Relaxed structures: BaFI

In BaFI, one I atom in 8 was replaced by S, Br or Te. All runs used one cell of 24 atoms, in which the atoms and the lattice relaxed.

BaFI (P4/nmm), relaxed in r2SCAN+D3(BJ)-ATM:
{"group": "P4/nmm", "origin": 2, "cell": {"a": 4.656, "c": 7.974}, "sites": [["Ba", "2c", 0.25, 0.25, 0.1687], ["F", "2a", 0.25, 0.75, 0], ["I", "2c", 0.25, 0.25, 0.6533]]}

S substituting for I in BaFI (P4/nmm), 1 in 8, spin-polarized, relaxed in PBE:
{"group": "I4mm", "cell": {"a": 9.221, "c": 16.782}, "sites": [["Ba", "2a", 0, 0, 0.0707], ["Ba", "2a", 0, 0, 0.5901], ["Ba", "4b", 0, 0.5, 0.0821], ["Ba", "8c", 0.2435, 0.2435, 0.4118], ["F", "8d", 0, 0.2465, 0.503], ["F", "8d", 0, 0.2545, 0.9956], ["I", "2a", 0, 0, 0.8253], ["I", "4b", 0, 0.5, 0.325], ["I", "8c", 0.2416, 0.2416, 0.1757], ["S", "2a", 0, 0, 0.3551]]}

Br substituting for I in BaFI (P4/nmm), 1 in 8, relaxed in PBE:
{"group": "I4mm", "cell": {"a": 9.252, "c": 16.747}, "sites": [["Ba", "2a", 0, 0, 0.0774], ["Ba", "2a", 0, 0, 0.5844], ["Ba", "4b", 0, 0.5, 0.0833], ["Ba", "8c", 0.2468, 0.2468, 0.4143], ["Br", "2a", 0, 0, 0.3452], ["F", "8d", 0, 0.2503, 0.5012], ["F", "8d", 0, 0.2518, 0.9975], ["I", "2a", 0, 0, 0.8264], ["I", "4b", 0, 0.5, 0.3258], ["I", "8c", 0.2461, 0.2461, 0.1742]]}

Te substituting for I in BaFI (P4/nmm), 1 in 8, spin-polarized, relaxed in PBE (doubtful):
{"group": "I4mm", "cell": {"a": 9.271, "c": 16.972}, "sites": [["Ba", "2a", 0, 0, 0.076], ["Ba", "2a", 0, 0, 0.5864], ["Ba", "4b", 0, 0.5, 0.0814], ["Ba", "8c", 0.249, 0.249, 0.4154], ["F", "8d", 0, 0.247, 0.5018], ["F", "8d", 0, 0.2516, 0.9985], ["I", "2a", 0, 0, 0.8267], ["I", "4b", 0, 0.5, 0.3285], ["I", "8c", 0.2451, 0.2451, 0.1734], ["Te", "2a", 0, 0, 0.3345]]}

Te substituting for I in BaFI (P4/nmm), 1 in 8, spin-polarized, relaxed in r2SCAN+D3(BJ)-ATM:
{"group": "I4mm", "cell": {"a": 9.295, "c": 16.09}, "sites": [["Ba", "2a", 0, 0, 0.0763], ["Ba", "2a", 0, 0, 0.5889], ["Ba", "4b", 0, 0.5, 0.0832], ["Ba", "8c", 0.2487, 0.2487, 0.4143], ["F", "8d", 0, 0.2467, 0.5021], ["F", "8d", 0, 0.2519, 0.9983], ["I", "2a", 0, 0, 0.8259], ["I", "4b", 0, 0.5, 0.3269], ["I", "8c", 0.2452, 0.2452, 0.1741], ["Te", "2a", 0, 0, 0.3333]]}
